Relaxed structures: WMoS2Te2

Biaxial strain was applied to WMoS2Te2 in the (0001) plane. Positive strain is tensile. The atoms and the rest of the lattice relaxed, so that the only stress is the imposed one.

WMoS2Te2 (P3m1), +1.5% biaxial strain in the (0001) plane, relaxed in PBE+D3(BJ):
{"group": "P3m1", "cell": {"a": 3.369, "c": 12.732}, "sites": [["Mo", "1c", "2/3", "1/3", 0.2379], ["S", "1a", 0, 0, 0.1235], ["S", "1c", "2/3", "1/3", 0.6237], ["Te", "1a", 0, 0, 0.3871], ["Te", "1c", "2/3", "1/3", 0.8888], ["W", "1a", 0, 0, 0.7389]]}

WMoS2Te2 (P3m1), +3% biaxial strain in the (0001) plane, relaxed in PBE+D3(BJ):
{"group": "P3m1", "cell": {"a": 3.418, "c": 12.662}, "sites": [["Mo", "1c", "2/3", "1/3", 0.2379], ["S", "1a", 0, 0, 0.1241], ["S", "1c", "2/3", "1/3", 0.6245], ["Te", "1a", 0, 0, 0.3864], ["Te", "1c", "2/3", "1/3", 0.8881], ["W", "1a", 0, 0, 0.7389]]}

WMoS2Te2 (P3m1), +4.5% biaxial strain in the (0001) plane, relaxed in PBE+D3(BJ):
{"group": "P3m1", "cell": {"a": 3.468, "c": 12.592}, "sites": [["Mo", "1c", "2/3", "1/3", 0.238], ["S", "1a", 0, 0, 0.1248], ["S", "1c", "2/3", "1/3", 0.6252], ["Te", "1a", 0, 0, 0.3858], ["Te", "1c", "2/3", "1/3", 0.8873], ["W", "1a", 0, 0, 0.7389]]}

WMoS2Te2 (P3m1), +4.5% biaxial strain in the (0001) plane, other dimensions held, relaxed in PBE+D3(BJ):
{"group": "P3m1", "cell": {"a": 3.468, "c": 12.803}, "sites": [["Mo", "1c", "2/3", "1/3", 0.2382], ["S", "1a", 0, 0, 0.1265], ["S", "1c", "2/3", "1/3", 0.627], ["Te", "1a", 0, 0, 0.3838], ["Te", "1c", "2/3", "1/3", 0.8853], ["W", "1a", 0, 0, 0.7391]]}
